Relaxed structures: ScInO3

Biaxial strain was applied to ScInO3 in the (0001) plane. Positive strain is tensile. The atoms and the rest of the lattice relaxed, so that the only stress is the imposed one.

ScInO3 (R32), relaxed in PBE (GPAW):
{"group": "R32", "cell": {"a": 5.451, "c": 14.628}, "sites": [["In", "6c", 0, 0, 0.3936], ["O", "9d", 0, 0.2886, 0], ["O", "9e", 0, 0.6909, 0.5], ["Sc", "6c", 0, 0, 0.1057]]}

ScInO3 (R32), -1.5% biaxial strain in the (0001) plane, relaxed in PBE (GPAW):
{"group": "R32", "cell": {"a": 5.369, "c": 14.843}, "sites": [["In", "6c", 0, 0, 0.3947], ["O", "9d", 0, 0.2893, 0], ["O", "9e", 0, 0.6902, 0.5], ["Sc", "6c", 0, 0, 0.1046]]}

ScInO3 (R32), -3% biaxial strain in the (0001) plane, relaxed in PBE (GPAW):
{"group": "R32", "cell": {"a": 5.287, "c": 15.064}, "sites": [["In", "6c", 0, 0, 0.396], ["O", "9d", 0, 0.2902, 0], ["O", "9e", 0, 0.6894, 0.5], ["Sc", "6c", 0, 0, 0.1034]]}

ScInO3 (R32), -4.5% biaxial strain in the (0001) plane, relaxed in PBE (GPAW):
{"group": "R32", "cell": {"a": 5.205, "c": 15.291}, "sites": [["In", "6c", 0, 0, 0.3972], ["O", "9d", 0, 0.2913, 0], ["O", "9e", 0, 0.6883, 0.5], ["Sc", "6c", 0, 0, 0.1022]]}

ScInO3 (R32), -4.5% biaxial strain in the (0001) plane, other dimensions held, relaxed in PBE (GPAW):
{"group": "R32", "cell": {"a": 5.205, "c": 14.628}, "sites": [["In", "6c", 0, 0, 0.3951], ["O", "9d", 0, 0.2894, 0], ["O", "9e", 0, 0.6904, 0.5], ["Sc", "6c", 0, 0, 0.1043]]}
